Crystal record: BaSrCa2Si2 (Pmn21)

This crystal was modelled from BaCaSn (Pnma) by replacing 50% of the Ba by Sr in an ordered pattern, then replacing Sn by Si.

We optimised the atoms and lattice with plane-wave HSE06 in our DFT code, keeping the symmetry. We then ran TPSS (VASP) on the result. For comparison we relaxed it with r2SCAN (our DFT code) and the machine-learned potential SevenNet-l3i5+D3(BJ).

Computing times, on virtual CPUs of a shared AMD EPYC server
Method | k-points | One run
HSE06 (our DFT code) | 3×5×3 | 86 s on 2 CPUs
r2SCAN (our DFT code) | 3×5×3 | 61 s on 1 CPU
TPSS (VASP) | 3×5×3 | not given
HLE17 (VASP) | 3×5×3 | not given
SevenNet-l3i5+D3(BJ) | n/a | under 1 s on 1 CPU
One run is the wall time to compute the 12-atom cell from scratch, at fixed geometry with those k-points, plus any analysis of its bands, orbitals and charges, which differs between methods.

The crystal is orthorhombic (Pmn21). Its primitive cell in POSCAR format:
BaSrCa2Si2
1.0
8.3214 0 0
0 5.0001 0
0 0 9.1723
Ca Si Sr Ba
4 4 2 2
Direct
0.642 0.25 0.0725
0.3521 0.75 0.9256
0.858 0.75 0.5725
0.1479 0.25 0.4256
0.7784 0.25 0.3932
0.2311 0.75 0.6065
0.7216 0.75 0.8932
0.2689 0.25 0.1065
0.5259 0.25 0.6798
0.9741 0.75 0.1798
0.4792 0.75 0.3223
0.0208 0.25 0.8223

At 0 K, HSE06 finds no imaginary vibration at the zone centre.

Property | HSE06 | r2SCAN | SevenNet-l3i5+D3(BJ) | TPSS
Band gap (eV) | 0.77 | 0.55 | n/a | 0.32
Formation energy (eV/atom) | −0.474 | −0.537 | −0.483 | n/a
Volume per atom (Å³) | 31.80 | 31.71 | 30.48 | n/a
Bulk modulus (GPa) | n/a | n/a | 36 | n/a
Harmonic-mean electron mass (m_e) | n/a | 0.262 | n/a | 0.208
Harmonic-mean hole mass (m_e) | n/a | 0.63 | n/a | 0.41

The hybrid MN12-SX in the program VASP has no result, as it failed a test of convergence.